Relaxed structures: Zn2As2O7

In Zn2As2O7, every As atom was replaced by P or Ta. Each began in the structure of Zn2As2O7, and the atoms and the lattice relaxed within its symmetry.

Zn2As2O7 (C2/m), unstable to distortion according to a learned potential, relaxed in PBE (Quantum ESPRESSO):
{"group": "C2/m", "cell": {"a": 6.813, "b": 8.598, "c": 4.886, "beta": 105.16}, "sites": [["As", "4i", 0.2303, 0, 0.9023], ["O", "2a", 0, 0, 0], ["O", "4i", 0.0922, 0.5, 0.772], ["O", "8j", 0.2311, 0.1671, 0.7108], ["Zn", "4h", 0, 0.3075, 0.5]]}

Zn2P2O7 (C2/m), held on the lattice of Zn2As2O7, relaxed in PBE (Quantum ESPRESSO):
{"group": "C2/m", "cell": {"a": 6.813, "b": 8.599, "c": 4.885, "beta": 105.16}, "sites": [["O", "2a", 0, 0, 0], ["O", "4i", 0.1241, 0.5, 0.7966], ["O", "8j", 0.2151, 0.1491, 0.7329], ["P", "4i", 0.211, 0, 0.9107], ["Zn", "4h", 0, 0.3094, 0.5]]}
